Tetragonal SrCuSb2 from first principles

SrCuSb2 was built from CaMnSb2 (P4/nmm) by replacing Mn by Cu, then replacing Ca by Sr.

r2SCAN: meta-GGA DFT (VASP), gave the structure
HSE06: hybrid DFT (VASP), at the r2SCAN geometry
PBEsol: plane-wave DFT (GPAW), relaxed for itself
PET-OMat-S: machine-learned potential, relaxed for itself

Computing times, on virtual CPUs of a shared Intel Xeon server
Method | k-points | One run
r2SCAN (VASP) | 8×8×4 | not given
r2SCAN (GPAW) | 8×8×4 | 6.2 min on 8 CPUs
PBEsol (GPAW) | 8×8×4 | 2.2 min on 4 CPUs
OFR2 (VASP) | 8×8×4 | not given
HSE06 (VASP) | 8×8×4 | not given
PET-OMat-S | n/a | under 1 s on 1 CPU
One run is the wall time to compute the 8-atom cell from scratch, at fixed geometry with those k-points, plus any analysis of its bands, orbitals and charges, which differs between methods. HSE06 (VASP) takes its exact exchange from every second k-point along each axis.

HSE06 tends to make a metal's bands too wide and its moments too large, so a GGA is often nearer to measurement. The density of states is a broadened average over interpolated bands, and can be 20% or more from the value at the Fermi level itself.

The crystal is tetragonal (P4/nmm). Its primitive cell in extended XYZ format, in Å:
8
Lattice="-4.4257 0 0 0 -4.4257 0 0 0 10.8118" pbc="T T T"
Sr -2.213 0 2.674
Sr 0 -2.213 8.138
Cu 0 0 0
Cu -2.213 -2.213 0
Sb 0 0 5.406
Sb -2.213 -2.213 5.406
Sb -2.213 0 9.414
Sb 0 -2.213 1.398

Property | r2SCAN | HSE06 | PBEsol | PET-OMat-S
Formation energy (eV/atom) | −0.595 | n/a | −0.525 | −0.500
Volume per atom (Å³) | 26.47 | n/a | 25.19 | 26.63
Density of states at E_F (states/eV per atom) | 0.44 | 0.36 | 0.47 | n/a

It has no band gap in r2SCAN, and the states at the Fermi level are mainly Sb p and Cu d. It has none in HSE06 either.

At 0 K, PET-OMat-S finds it unstable, with imaginary vibration at the zone centre (down to 85i cm⁻¹).